ZnCdSn2O6 (Cm)

This crystal was modelled from ZnSnO3 (C2/m; itself made from Ga2O3 by substitution) by replacing 50% of the Zn by Cd in an ordered pattern.

PBE: plane-wave DFT (VASP), gave the structure
PBE0@PBE: hybrid DFT (GPAW), at the PBE geometry
SevenNet-l3i5: machine-learned potential, relaxed for itself
LAK: meta-GGA DFT (VASP), at the PBE geometry

Computing times, on virtual CPUs of a shared server
Method | k-points | One run
PBE (VASP) | 7×3×7 | not given
LAK (VASP) | 7×3×7 | not given
PBE0@PBE (GPAW) | 4×2×4 | 6.8 min on 4 CPUs
SevenNet-l3i5 | n/a | under 1 s on 1 CPU
One run is the wall time to compute the 10-atom cell from scratch, at fixed geometry with those k-points, plus any analysis of its bands, orbitals and charges, which differs between methods.

Monoclinic, Cm (No. 8), with a = 11.673 Å, b = 3.276 Å, c = 7.833 Å, β = 109.0°
O 2a (0.4517, 0, 0.205), 2a (0.5345, 0, 0.768), 2a (0.1915, 0, 0.586), 2a (0.8421, 0, 0.440), 2a (0.7816, 0, 0.897), 2a (0.2033, 0, 0.119)
Cd 2a (0.6334, 0, 0.382)
Zn 2a (0.3692, 0, 0.599)
Sn 2a (0.1556, 0, 0.827), 2a (0.8370, 0, 0.176)

Zn has 4 O at 1.95 to 2.04 Å; Cd has 4 O at 2.12 to 2.33 Å; Sn has 6 O at 2.06 to 2.21 Å.

At 0 K, SevenNet-l3i5 finds no imaginary vibration in a supercell of 80 atoms.

Property | Method and value
Band gap (eV) | PBE gives 1.05, PBE0@PBE gives 3.26, LAK gives 1.63
Formation energy (eV/atom) | PBE gives −1.418, SevenNet-l3i5 gives −1.417
Volume per atom (Å³) | PBE gives 14.16, SevenNet-l3i5 gives 13.98
Bulk modulus (GPa) | SevenNet-l3i5 gives 56
Harmonic-mean electron mass (m_e) | PBE gives 0.217

In PBE the gap is direct; the valence edge is mainly O p.